Relaxed structures: TiTaMoRh

In TiTaMoRh, one Mo atom in 8 was replaced by Cr, Mn or Fe. All runs used one cell of 32 atoms, in which the atoms and the lattice relaxed.

TiTaMoRh (F-43m), relaxed in PBEsol:
{"group": "F-43m", "cell": {"a": 6.258}, "sites": [["Mo", "4d", 0.25, 0.25, 0.75], ["Rh", "4c", 0.25, 0.25, 0.25], ["Ta", "4b", 0, 0, 0.5], ["Ti", "4a", 0, 0, 0]]}

Cr substituting for Mo in TiTaMoRh (F-43m), 1 in 8, relaxed in PBEsol:
{"group": "F-43m", "cell": {"a": 12.486}, "sites": [["Cr", "4d", 0.25, 0.25, 0.75], ["Mo", "4c", 0.25, 0.25, 0.25], ["Mo", "24f", 0, 0, 0.2499], ["Rh", "4a", 0, 0, 0], ["Rh", "4b", 0, 0, 0.5], ["Rh", "24g", 0.0008, 0.25, 0.75], ["Ta", "16e", 0.1247, 0.1247, 0.3753], ["Ta", "16e", 0.1265, 0.1265, 0.8735], ["Ti", "16e", 0.1244, 0.1244, 0.1244], ["Ti", "16e", 0.126, 0.126, 0.626]]}

Cr substituting for Mo in TiTaMoRh (F-43m), 1 in 8, relaxed in r2SCAN:
{"group": "F-43m", "cell": {"a": 12.566}, "sites": [["Cr", "4d", 0.25, 0.25, 0.75], ["Mo", "4c", 0.25, 0.25, 0.25], ["Mo", "24f", 0, 0, 0.2499], ["Rh", "4a", 0, 0, 0], ["Rh", "4b", 0, 0, 0.5], ["Rh", "24g", 0.001, 0.25, 0.75], ["Ta", "16e", 0.1247, 0.1247, 0.3753], ["Ta", "16e", 0.1264, 0.1264, 0.8736], ["Ti", "16e", 0.1244, 0.1244, 0.1244], ["Ti", "16e", 0.126, 0.126, 0.626]]}

Mn substituting for Mo in TiTaMoRh (F-43m), 1 in 8, relaxed in PBEsol:
{"group": "F-43m", "cell": {"a": 12.481}, "sites": [["Mn", "4d", 0.25, 0.25, 0.75], ["Mo", "4c", 0.25, 0.25, 0.25], ["Mo", "24f", 0, 0, 0.2498], ["Rh", "4a", 0, 0, 0], ["Rh", "4b", 0, 0, 0.5], ["Rh", "24g", 0.0012, 0.25, 0.75], ["Ta", "16e", 0.1247, 0.1247, 0.3753], ["Ta", "16e", 0.1266, 0.1266, 0.8734], ["Ti", "16e", 0.1244, 0.1244, 0.1244], ["Ti", "16e", 0.1259, 0.1259, 0.6259]]}

Mn substituting for Mo in TiTaMoRh (F-43m), 1 in 8, relaxed in r2SCAN:
{"group": "F-43m", "cell": {"a": 12.561}, "sites": [["Mn", "4d", 0.25, 0.25, 0.75], ["Mo", "4c", 0.25, 0.25, 0.25], ["Mo", "24f", 0, 0, 0.2499], ["Rh", "4a", 0, 0, 0], ["Rh", "4b", 0, 0, 0.5], ["Rh", "24g", 0.0016, 0.25, 0.75], ["Ta", "16e", 0.1247, 0.1247, 0.3753], ["Ta", "16e", 0.1265, 0.1265, 0.8735], ["Ti", "16e", 0.1244, 0.1244, 0.1244], ["Ti", "16e", 0.1258, 0.1258, 0.6258]]}

Fe substituting for Mo in TiTaMoRh (F-43m), 1 in 8, spin-polarized, relaxed in PBEsol:
{"group": "F-43m", "cell": {"a": 12.483}, "sites": [["Fe", "4d", 0.25, 0.25, 0.75], ["Mo", "4c", 0.25, 0.25, 0.25], ["Mo", "24f", 0, 0, 0.2498], ["Rh", "4a", 0, 0, 0], ["Rh", "4b", 0, 0, 0.5], ["Rh", "24g", 0.001, 0.25, 0.75], ["Ta", "16e", 0.1249, 0.1249, 0.3751], ["Ta", "16e", 0.1265, 0.1265, 0.8735], ["Ti", "16e", 0.1245, 0.1245, 0.1245], ["Ti", "16e", 0.1255, 0.1255, 0.6255]]}

Fe substituting for Mo in TiTaMoRh (F-43m), 1 in 8, spin-polarized, relaxed in r2SCAN:
{"group": "F-43m", "cell": {"a": 12.571}, "sites": [["Fe", "4d", 0.25, 0.25, 0.75], ["Mo", "4c", 0.25, 0.25, 0.25], ["Mo", "24f", 0, 0, 0.2498], ["Rh", "4a", 0, 0, 0], ["Rh", "4b", 0, 0, 0.5], ["Rh", "24g", 0.0008, 0.25, 0.75], ["Ta", "16e", 0.1249, 0.1249, 0.3751], ["Ta", "16e", 0.1263, 0.1263, 0.8737], ["Ti", "16e", 0.1246, 0.1246, 0.1246], ["Ti", "16e", 0.1255, 0.1255, 0.6255]]}
